Crystal record: La3Al5CrO14 (C2)

The starting structure is that of La3Ga5SnO14 (P321), with Sn replaced by Cr, and Ga replaced by Al.

Method
VASP relaxed the atoms and the lattice in PBE+U, with PBE PAW potentials (O, Al, Cr_pv, La), a 520 eV cutoff, Gaussian smearing of 0.05 eV, U = 3.7 eV on Cr d and 3×3×5 k-points along the computed cell's own vectors. r2SCAN was run once at that geometry, with no U, from the same starting spins. Its potential for Cr has the 3p shell in the core. The spins are collinear and spin–orbit coupling is left out, so no moment has an orbital part. An atom's moment is the part within a sphere round it, so the atoms' moments needn't add up to the cell's. In a test, such moments on V to Ni lay typically 0.2 to 0.4 μB from measured ordered moments.

Computing times, on virtual CPUs of a shared server
Method | k-points | Work | Runs | Total CPU time
PBE+U (VASP) | 3×3×5 | 1 cell of 23 atoms, relaxed | 19 | 13 h
r2SCAN (VASP) | 3×3×5 | 1 cell of 23 atoms, fixed geometry | 1 | 89 min
A total includes any relaxation, mostly from another method's geometry, and further runs for band edges, spin states, other properties or references, whose cells and meshes can differ.

The PBE+U formation energy is against the pure elements, each relaxed by the same method but with no U on Cr. It includes the fitted corrections of Wang et al. (2021) that the Materials Project uses: −0.687 eV for each O and −1.999 eV for each Cr. In a test on known compounds, such values lay typically 0.05 eV per atom from measured enthalpies, and over 0.18 in one case of ten. It doesn't show whether the crystal is stable against other compounds.

Structure
The crystal is monoclinic (C2). Its 23-atom cell in extended XYZ format, in Å:
23
Lattice="8.1668 0.0243 0.0473 -4.0624 7.0362 0 0.0291 0.0168 5.0279" pbc="T T T"
O -0.171 1.55 3.854
O 2.95 6.094 3.772
O -2.607 6.438 3.893
O 3.919 5.514 1.171
O 6.934 0.961 1.209
O 1.439 0.53 1.291
O 0.65 3.23 1.615
O 1 5.988 1.619
O -1.581 4.903 1.628
O 0.045 4.722 4.102
O 4.079 2.361 0.962
O 2.505 2.166 3.444
O 5.068 1.09 3.449
O 4.735 3.859 3.436
Al 4.103 2.377 2.711
Al 0.018 4.709 2.353
Al 1.01 1.734 2.531
Al 5.077 5.403 2.555
Al 6.184 0.03 2.533
Cr 4.159 7.027 5.069
La 2.388 4.109 5.008
La 6.487 2.996 5.069
La 3.438 0.024 0.056

Spin moments in μB, in the same order of atoms:
PBE+U: −0.01 −0.01 −0.06 −0.06 −0.01 −0.01 0.00 0.00 0.00 0.00 0.00 0.00 0.00 0.00 0.00 0.00 0.00 0.01 0.00 2.12 0.00 0.00 0.00
r2SCAN: 0.00 0.01 −0.06 −0.06 0.00 0.01 0.00 0.00 0.00 0.00 0.00 0.00 0.00 0.00 0.00 0.00 0.00 0.01 0.00 2.06 0.00 0.00 0.00

Results
Net spin moment of the 23-atom cell: PBE+U gives 2.00 μB, r2SCAN gives 2.00 μB
Formation energy: PBE+U gives −3.444 eV/atom
Volume: PBE+U gives 12.58 Å³ per atom

In PBE+U the state given has parallel spins, and a gap at the computed k-points. Its spins started with sizes of 4 μB on Cr. The crystal was relaxed from a start with parallel spins. No other order was tried, so the true one is left open. While the symmetry was kept, the lowest of these states had partly filled d levels and no gap. So it was relaxed again with no symmetry, which lets the d orbitals fill otherwise. That lowered it by 16 meV per atom, and gave the structure and values here. The orders weren't compared again. Any distortions of under 0.02 Å were then averaged out. The crystal started in the space group P321 and ended in C2. That change may belong to this one state at 0 K, and need not be seen in a sample.